Computed properties of Ba4LaO5 (I4)

The starting structure is a calculated one from the Alexandria database (agm006131257).

The geometry is from r2SCAN (our DFT code, 500 eV cutoff) under symmetry constraints. Values from PBEsol (our DFT code) and the machine-learned potential SevenNet-l3i5 follow a separate relaxation.

Computing times, on virtual CPUs of a shared AMD EPYC server
Method | k-points | One run
r2SCAN (our DFT code) | 7×7×7 | 1.9 min on 1 CPU
r2SCAN (VASP) | 7×7×7 | not given
PBEsol (our DFT code) | 7×7×7 | 76 s on 1 CPU
r2SCAN (our DFT code, second run) | 7×7×7 | 2 min on 2 CPUs
HSE06 (our DFT code) | 7×7×7 | 1.7 min on 8 CPUs
HSEsol (our DFT code) | 7×7×7 | 84 s on 8 CPUs
SevenNet-l3i5 | n/a | under 1 s on 1 CPU
One run is the wall time to compute the 10-atom cell from scratch, at fixed geometry with those k-points, plus any analysis of its bands, orbitals and charges, which differs between methods.

The density of states is a broadened average over interpolated bands, and can be 20% or more from the value at the Fermi level itself.

The crystal is tetragonal (I4). Its primitive cell in POSCAR format:
Ba4LaO5
1.0
-4.3107 4.3107 2.7294
4.3107 -4.3107 2.7294
4.3107 4.3107 -2.7294
O Ba La
5 4 1
Direct
0.9691 0.9691 0
0.5918 0.7711 0.3637
0.2281 0.5918 0.8206
0.4075 0.2281 0.6363
0.7711 0.4075 0.1794
0.0994 0.2995 0.4006
0.6989 0.0994 0.8
0.8989 0.6989 0.5994
0.2995 0.8989 0.2
0.5104 0.5104 0

Formation energy (eV/atom): r2SCAN gives −2.834, PBEsol gives −2.685, SevenNet-l3i5 gives −2.607
Volume per atom (Å³): r2SCAN gives 20.29, PBEsol gives 19.67, SevenNet-l3i5 gives 21.70
Bulk modulus (GPa): PBEsol gives 77, SevenNet-l3i5 gives 56
Density of states at E_F (states/eV per atom): r2SCAN gives 0.21, PBEsol gives 0.21
Shear modulus (GPa): PBEsol gives 39, SevenNet-l3i5 gives 25
Debye temperature from elasticity (K): PBEsol gives 300, SevenNet-l3i5 gives 247
Highest phonon at Γ (cm⁻¹): PBEsol gives 352, SevenNet-l3i5 gives 338

It has no band gap in r2SCAN, and the states at the Fermi level are mainly Ba d and La d. It has none in HSE06 or HSEsol either.

At 0 K, PBEsol finds no imaginary vibration at the zone centre.